Relaxed structures: Ga3AlN2As2

The amount of Te in Ga3AlN2As2 was varied, by putting it in place of one As atom (next to 4 Ga) in cells of 32 and 16 atoms. In each cell the atoms and the lattice relaxed.

Ga3AlN2As2 (P3m1), relaxed in SCAN (VASP):
{"group": "P3m1", "cell": {"a": 3.55, "c": 11.989}, "sites": [["Al", "1a", 0, 0, 0.7262], ["As", "1a", 0, 0, 0.4354], ["As", "1a", 0, 0, 0.9316], ["Ga", "1a", 0, 0, 0.2294], ["Ga", "1c", "2/3", "1/3", 0.0241], ["Ga", "1c", "2/3", "1/3", 0.5255], ["N", "1c", "2/3", "1/3", 0.1874], ["N", "1c", "2/3", "1/3", 0.6905]]}

Te substituting for As (next to 4 Ga) in Ga3AlN2As2 (P3m1), 12.5% Te, relaxed in PBEsol (VASP):
{"group": "P3m1", "cell": {"a": 7.157, "c": 12.098}, "sites": [["Al", "1c", "2/3", "1/3", 0.7288], ["Al", "3d", 0.1652, 0.3304, 0.7287], ["As", "1c", "2/3", "1/3", 0.934], ["As", "3d", 0.1649, 0.3297, 0.9318], ["As", "3d", 0.1649, 0.3299, 0.4365], ["Ga", "1a", 0, 0, 0.0268], ["Ga", "1a", 0, 0, 0.5302], ["Ga", "1c", "2/3", "1/3", 0.2053], ["Ga", "3d", 0.0045, 0.5023, 0.0218], ["Ga", "3d", 0.0196, 0.5098, 0.5328], ["Ga", "3d", 0.1672, 0.3344, 0.2261], ["N", "1a", 0, 0, 0.1886], ["N", "1a", 0, 0, 0.6926], ["N", "3d", 0.0026, 0.5013, 0.1843], ["N", "3d", 0.5003, 0.0006, 0.6936], ["Te", "1c", "2/3", "1/3", 0.4265]]}

Te substituting for As (next to 4 Ga) in Ga3AlN2As2 (P3m1), 25% Te, relaxed in PBEsol (VASP):
16
Lattice="3.4125 0 0 -1.7062 2.9553 0 0 0 26.8201" pbc="T T T"
N 1.706 0.985 1.69
Ga 0 0 2.318
Te 0 0 4.926
Ga 1.706 0.985 7.962
N 1.706 0.985 10.129
Al 0 0 10.433
As 0 0 13.011
Ga 1.706 0.985 14.275
N 1.706 0.985 16.24
Ga 0 0 16.748
As 0 0 19.241
Ga 1.706 0.985 20.457
N 1.706 0.985 22.418
Al 0 0 22.887
As 0 0 25.345
Ga 1.706 0.985 26.596
